Relaxed structures: Ca2SiO4

In Ca2SiO4, one Ca atom in 10 was replaced by Sb, Ba or Lu. All runs used one cell of 35 atoms, in which the atoms and the lattice relaxed.

Sb substituting for Ca in Ca2SiO4 (I4/mmm), 1 in 10, spin-polarized, relaxed in r2SCAN:
{"group": "I4", "cell": {"a": 8.018, "c": 11.715}, "sites": [["Ca", "2a", 0, 0, 0.9569], ["Ca", "8c", 0.1026, 0.3044, 0.4537], ["Ca", "8c", 0.1026, 0.3003, 0.7456], ["O", "2a", 0, 0, 0.4475], ["O", "2a", 0, 0, 0.7552], ["O", "4b", 0, 0.5, 0.0931], ["O", "8c", 0.0983, 0.8014, 0.5971], ["O", "8c", 0.1011, 0.7978, 0.1014], ["O", "8c", 0.1015, 0.2961, 0.9449], ["O", "8c", 0.1049, 0.3181, 0.2527], ["Sb", "2a", 0, 0, 0.2705], ["Si", "2a", 0, 0, 0.6047], ["Si", "8c", 0.1012, 0.3017, 0.0993]]}

Sb substituting for Ca in Ca2SiO4 (I4/mmm), 1 in 10, spin-polarized, relaxed in PBEsol:
{"group": "I4", "cell": {"a": 8.013, "c": 11.652}, "sites": [["Ca", "2a", 0, 0, 0.9564], ["Ca", "8c", 0.1023, 0.3033, 0.4533], ["Ca", "8c", 0.1024, 0.3003, 0.746], ["O", "2a", 0, 0, 0.4473], ["O", "2a", 0, 0, 0.7563], ["O", "4b", 0, 0.5, 0.0928], ["O", "8c", 0.0987, 0.8012, 0.5973], ["O", "8c", 0.1009, 0.7981, 0.1018], ["O", "8c", 0.1014, 0.2956, 0.9442], ["O", "8c", 0.1045, 0.3181, 0.2538], ["Sb", "2a", 0, 0, 0.2671], ["Si", "2a", 0, 0, 0.6046], ["Si", "8c", 0.1011, 0.3019, 0.0993]]}

Sb substituting for Ca in Ca2SiO4 (I4/mmm), 1 in 10, spin-polarized, relaxed in r2SCAN+rVV10:
{"group": "I4", "cell": {"a": 7.994, "c": 11.689}, "sites": [["Ca", "2a", 0, 0, 0.9565], ["Ca", "8c", 0.1024, 0.3041, 0.4534], ["Ca", "8c", 0.1029, 0.3003, 0.7458], ["O", "2a", 0, 0, 0.4476], ["O", "2a", 0, 0, 0.7557], ["O", "4b", 0, 0.5, 0.0931], ["O", "8c", 0.0984, 0.8013, 0.5972], ["O", "8c", 0.101, 0.7979, 0.1013], ["O", "8c", 0.1015, 0.2962, 0.9445], ["O", "8c", 0.1048, 0.3181, 0.2531], ["Sb", "2a", 0, 0, 0.2702], ["Si", "2a", 0, 0, 0.6049], ["Si", "8c", 0.1011, 0.3018, 0.0993]]}

Ba substituting for Ca in Ca2SiO4 (I4/mmm), 1 in 10, relaxed in r2SCAN:
{"group": "I4", "cell": {"a": 8.045, "c": 11.825}, "sites": [["Ba", "2a", 0, 0, 0.2555], ["Ca", "2a", 0, 0, 0.955], ["Ca", "8c", 0.0978, 0.2998, 0.7451], ["Ca", "8c", 0.1016, 0.3028, 0.4557], ["O", "2a", 0, 0, 0.458], ["O", "2a", 0, 0, 0.7555], ["O", "4b", 0, 0.5, 0.0941], ["O", "8c", 0.0982, 0.799, 0.6016], ["O", "8c", 0.1011, 0.3134, 0.2526], ["O", "8c", 0.102, 0.7954, 0.0974], ["O", "8c", 0.1038, 0.2999, 0.9449], ["Si", "2a", 0, 0, 0.6039], ["Si", "8c", 0.102, 0.3037, 0.0987]]}

Ba substituting for Ca in Ca2SiO4 (I4/mmm), 1 in 10, relaxed in PBEsol:
{"group": "I4", "cell": {"a": 8.039, "c": 11.753}, "sites": [["Ba", "2a", 0, 0, 0.2545], ["Ca", "2a", 0, 0, 0.9546], ["Ca", "8c", 0.0974, 0.3001, 0.7454], ["Ca", "8c", 0.1014, 0.3025, 0.4555], ["O", "2a", 0, 0, 0.4569], ["O", "2a", 0, 0, 0.7568], ["O", "4b", 0, 0.5, 0.0941], ["O", "8c", 0.0983, 0.7991, 0.6019], ["O", "8c", 0.1007, 0.3129, 0.2537], ["O", "8c", 0.1021, 0.7953, 0.0971], ["O", "8c", 0.1039, 0.2999, 0.944], ["Si", "2a", 0, 0, 0.6043], ["Si", "8c", 0.1019, 0.3034, 0.0987]]}

Ba substituting for Ca in Ca2SiO4 (I4/mmm), 1 in 10, relaxed in r2SCAN+rVV10:
{"group": "I4", "cell": {"a": 8.02, "c": 11.796}, "sites": [["Ba", "2a", 0, 0, 0.2556], ["Ca", "2a", 0, 0, 0.9547], ["Ca", "8c", 0.098, 0.2998, 0.7454], ["Ca", "8c", 0.1015, 0.3027, 0.4553], ["O", "2a", 0, 0, 0.4578], ["O", "2a", 0, 0, 0.756], ["O", "4b", 0, 0.5, 0.0941], ["O", "8c", 0.0983, 0.799, 0.6017], ["O", "8c", 0.1011, 0.3135, 0.2531], ["O", "8c", 0.102, 0.7955, 0.0973], ["O", "8c", 0.1039, 0.2999, 0.9444], ["Si", "2a", 0, 0, 0.6041], ["Si", "8c", 0.102, 0.3037, 0.0986]]}

Lu substituting for Ca in Ca2SiO4 (I4/mmm), 1 in 10, relaxed in r2SCAN:
{"group": "I4", "cell": {"a": 7.94, "c": 11.683}, "sites": [["Ca", "2a", 0, 0, 0.9509], ["Ca", "8c", 0.0997, 0.2998, 0.4518], ["Ca", "8c", 0.1009, 0.3008, 0.7492], ["Lu", "2a", 0, 0, 0.2471], ["O", "2a", 0, 0, 0.4366], ["O", "2a", 0, 0, 0.755], ["O", "4b", 0, 0.5, 0.1027], ["O", "8c", 0.0985, 0.8029, 0.1014], ["O", "8c", 0.0985, 0.3005, 0.9456], ["O", "8c", 0.0992, 0.2927, 0.2552], ["O", "8c", 0.1007, 0.8012, 0.5988], ["Si", "2a", 0, 0, 0.6024], ["Si", "8c", 0.1004, 0.3008, 0.0987]]}

Lu substituting for Ca in Ca2SiO4 (I4/mmm), 1 in 10, relaxed in PBEsol:
{"group": "I4", "cell": {"a": 7.937, "c": 11.626}, "sites": [["Ca", "2a", 0, 0, 0.9505], ["Ca", "8c", 0.0998, 0.3, 0.4516], ["Ca", "8c", 0.1011, 0.3007, 0.7493], ["Lu", "2a", 0, 0, 0.2469], ["O", "2a", 0, 0, 0.4366], ["O", "2a", 0, 0, 0.7558], ["O", "4b", 0, 0.5, 0.103], ["O", "8c", 0.0983, 0.8031, 0.1013], ["O", "8c", 0.0986, 0.3007, 0.9446], ["O", "8c", 0.099, 0.2919, 0.2561], ["O", "8c", 0.1009, 0.8011, 0.5989], ["Si", "2a", 0, 0, 0.602], ["Si", "8c", 0.1005, 0.3008, 0.0987]]}

Lu substituting for Ca in Ca2SiO4 (I4/mmm), 1 in 10, relaxed in r2SCAN+rVV10:
{"group": "I4", "cell": {"a": 7.917, "c": 11.657}, "sites": [["Ca", "2a", 0, 0, 0.9507], ["Ca", "8c", 0.0998, 0.2999, 0.4517], ["Ca", "8c", 0.1008, 0.3008, 0.7493], ["Lu", "2a", 0, 0, 0.2473], ["O", "2a", 0, 0, 0.4366], ["O", "2a", 0, 0, 0.7553], ["O", "4b", 0, 0.5, 0.1026], ["O", "8c", 0.0984, 0.8029, 0.1014], ["O", "8c", 0.0986, 0.3005, 0.9452], ["O", "8c", 0.0992, 0.2927, 0.2555], ["O", "8c", 0.1007, 0.8012, 0.5988], ["Si", "2a", 0, 0, 0.6023], ["Si", "8c", 0.1005, 0.3008, 0.0987]]}
